Relaxed structures: FeGe2

One point defect at a time was put into FeGe2: Fe vacancy; Ge vacancy; C interstitial. The perfect cell has 24 atoms. Its lattice was held, and the atoms relaxed.

FeGe2 (P42/mnm), relaxed in PBEsol (GPAW):
{"group": "P4_2/mnm", "cell": {"a": 5.792, "c": 2.912}, "sites": [["Fe", "2a", 0, 0, 0], ["Ge", "4g", 0.2204, 0.2204, 0.5]]}

A neutral Fe vacancy in FeGe2 (P42/mnm), 24-atom cell, spin-polarized, relaxed in PBEsol (GPAW):
{"group": "Immm", "cell": {"a": 8.191, "b": 8.191, "c": 11.647}, "sites": [["Fe", "2c", 0, 0, 0.5], ["Fe", "4i", 0, 0, 0.2564], ["Fe", "4j", 0, 0.5, 0.124], ["Fe", "4j", 0, 0.5, 0.3773], ["Ge", "4g", 0, 0.2678, 0], ["Ge", "4h", 0, 0.2784, 0.5], ["Ge", "8l", 0, 0.2793, 0.2504], ["Ge", "8m", 0.2066, 0, 0.1197], ["Ge", "8m", 0.2212, 0, 0.3771]]}

A neutral Ge vacancy in FeGe2 (P42/mnm), 24-atom cell, spin-polarized, relaxed in PBEsol (GPAW):
{"group": "Imm2", "cell": {"a": 8.191, "b": 11.647, "c": 8.191}, "sites": [["Fe", "2a", 0, 0, 0.0058], ["Fe", "2b", 0, 0.5, 0.9984], ["Fe", "4d", 0, 0.113, 0.5018], ["Fe", "4d", 0, 0.2488, 0.9999], ["Fe", "4d", 0, 0.3733, 0.4993], ["Ge", "2a", 0, 0, 0.7351], ["Ge", "2b", 0, 0.5, 0.278], ["Ge", "2b", 0, 0.5, 0.7184], ["Ge", "4d", 0, 0.2401, 0.2813], ["Ge", "4d", 0, 0.2461, 0.7174], ["Ge", "8e", 0.2201, 0.3767, 0.9931], ["Ge", "8e", 0.2217, 0.1249, 0.0033]]}

A neutral C interstitial in FeGe2 (P42/mnm), 24-atom cell, spin-polarized, relaxed in PBEsol (GPAW):
25
Lattice="-5.7919 5.7919 0 -5.7919 -5.7919 0 5.7919 0 5.8236" pbc="T T T"
Ge -4.238 -4.09 0.025
Ge -7.432 -1.574 0.041
Fe -5.81 0.028 0.005
Ge -1.427 1.245 1.344
Fe -2.844 -2.839 1.431
Ge -4.457 -1.219 1.442
Fe -2.978 2.931 1.439
Ge -7.045 1.307 1.514
Ge -4.493 4.601 1.467
Ge -4.085 -4.094 2.908
Ge -1.61 -1.565 2.908
Fe -5.757 -0.012 2.908
Fe -0.04 0.076 2.908
Ge -4.18 1.617 2.908
C -0.233 2.015 2.908
Ge -1.273 3.796 2.908
Ge -1.253 -4.485 4.301
Ge 1.299 -1.191 4.348
Fe -2.844 -2.839 4.385
Ge -4.457 -1.219 4.373
Fe -2.978 2.931 4.376
Ge -1.427 1.245 4.471
Fe -0.018 -5.764 5.81
Ge 4.152 -1.574 5.774
Ge 1.554 1.702 5.79

A neutral C interstitial in FeGe2 (P42/mnm), 24-atom cell, spin-polarized, relaxed in LDA (VASP):
25
Lattice="-5.7392 5.7392 0 -5.7392 -5.7392 0 5.7392 0 5.7995" pbc="T T T"
Ge -4.197 -4.049 0.027
Ge -7.368 -1.56 0.04
Fe -5.758 0.029 0.008
Ge -1.416 1.225 1.338
Fe -2.817 -2.813 1.424
Ge -4.418 -1.205 1.437
Fe -2.951 2.906 1.432
Ge -6.979 1.293 1.509
Ge -4.455 4.561 1.461
Ge -4.041 -4.059 2.895
Ge -1.593 -1.556 2.895
Fe -5.703 -0.01 2.895
Fe -0.038 0.072 2.895
Ge -4.133 1.602 2.895
C -0.233 1.995 2.895
Ge -1.267 3.769 2.895
Ge -1.239 -4.446 4.282
Ge 1.284 -1.178 4.33
Fe -2.817 -2.813 4.367
Ge -4.418 -1.205 4.354
Fe -2.951 2.906 4.359
Ge -1.416 1.225 4.453
Fe -0.018 -5.71 5.783
Ge 4.111 -1.56 5.751
Ge 1.542 1.69 5.764
